Crystal record: Ru7Al3 (C2/m)

Ru7Al3 was derived from Co7Ga3 (C2/m) by replacing Co by Ru, then replacing Ga by Al.

How was it computed?
The DFT code relaxed the cell in r2SCAN, with the DFT code's soft PAW datasets, plane waves to 500 eV, Gaussian smearing of 0.1 eV. A copy was also relaxed with the hybrid HSE06 and PBEsol.

Computing times, on virtual CPUs of a shared AMD EPYC server
Method | k-points | One run
r2SCAN | 7×7×6 | 87 s on 1 CPU
PBEsol | 7×7×6 | 49 s on 1 CPU
r2SCAN+SOC | 7×7×6 | 3 min on 2 CPUs
HSE06 | 7×7×6 | 1.8 min on 8 CPUs
HSE12s | 7×7×6 | 92 s on 6 CPUs
One run is the wall time to compute the 10-atom cell from scratch, at fixed geometry with those k-points, plus any analysis of its bands, orbitals and charges, which differs between methods.

HSE06 tends to make a metal's bands too wide and its moments too large, so a GGA is often nearer to measurement. The density of states is a broadened average over interpolated bands, and can be 20% or more from the value at the Fermi level itself.

Where are the atoms?
The crystal is monoclinic (C2/m). Its primitive cell in extended XYZ format, in Å:
10
Lattice="6.2594 -2.1578 -0.0122 6.2594 2.1578 -0.0122 -1.2766 0 5.0338" pbc="T T T"
Ru 0 0 0
Ru 1.473 0 4.049
Ru 9.769 0 0.96
Ru 4.229 0 2.923
Ru 7.014 0 2.087
Ru 5.017 0 0.412
Ru 6.226 0 4.598
Al -0.638 0 2.517
Al 2.113 0 1.498
Al 9.129 0 3.511

What does the calculation predict?
Property | Method and value
Formation energy (eV/atom) | r2SCAN gives −0.243, HSE06 gives −0.321, PBEsol gives −0.188
Volume per atom (Å³) | r2SCAN gives 13.59, HSE06 gives 13.38, PBEsol gives 13.46
Bulk modulus (GPa) | PBEsol gives 256
Density of states at E_F (states/eV per atom) | r2SCAN gives 0.71, HSE06 gives 0.35, PBEsol gives 0.78
Shear modulus (GPa) | PBEsol gives 107
Debye temperature from elasticity (K) | PBEsol gives 464

It has no band gap in r2SCAN, and the states at the Fermi level are mainly Ru d. It has none in HSE06 or HSE12s either.

What is known of its stability?
At 0 K, PBEsol finds no imaginary vibration at the zone centre, though the machine-learned potential PET-OMAD-S finds a vibration that is very soft or unstable.